Computed properties of TlInI2 (P4/mmm)

The starting structure is that of TlBr (Pm-3m), with half of the Tl replaced by In and Br replaced by I in one ordered arrangement.

Method
We optimised the atoms and lattice with plane-wave PBEsol in GPAW, keeping the symmetry. We then ran the hybrid HSE06 (VASP) on the result. For comparison we relaxed it with the machine-learned potential MACE-MPA-0.

Computing times, on virtual CPUs of a shared server
Method | k-points | One run
PBEsol (GPAW) | 7×7×3 | 40 s on 2 CPUs
r2SCAN+rVV10 (VASP) | 7×7×3 | not given
HSE06 (VASP) | 4×4×2 | not given
MACE-MPA-0 | n/a | under 1 s on 1 CPU
One run is the wall time to compute the 4-atom cell from scratch, at fixed geometry with those k-points, plus any analysis of its bands, orbitals and charges, which differs between methods.

A machine-learned potential finds that this structure, once disturbed, distorts and gains at least 47 meV per atom. Spin-orbit coupling is left out of the properties listed below, though the crystal holds I and Tl. The formation energy's elemental references include the I2 molecule.

Structure
The crystal is tetragonal (P4/mmm). Its primitive cell in fractional coordinates:
a, b, c = 4.11, 4.11, 8.232 Å; α, β, γ = 90°, 90°, 90°
In 0 0 0
I 0.5 0.5 0.2486
I 0.5 0.5 0.7514
Tl 0 0 0.5

Stability
At 0 K, PBEsol finds no imaginary vibration at the zone centre, though RPBE in the program VASP finds it unstable, with imaginary vibration at the zone centre (down to 34i cm⁻¹).

Properties
Property | PBEsol | HSE06 | MACE-MPA-0
Band gap (eV) | 0.81 | 1.40 | n/a
Formation energy (eV/atom) | −0.626 | n/a | −0.668
Volume per atom (Å³) | 34.77 | n/a | 39.15
Bulk modulus (GPa) | 24 | n/a | 17
Harmonic-mean electron mass (m_e) | 0.267 | n/a | n/a
Shear modulus (GPa) | 10 | n/a | 7

In PBEsol the gap is indirect; the valence edge is mainly I p and In s; the conduction edge is mainly In p and Tl p. RPBE in the program VASP disagrees on the volume per atom, giving 42.79 Å³. Local-orbital LDA in the program SIESTA disagrees on the formation energy, giving −0.854 eV/atom.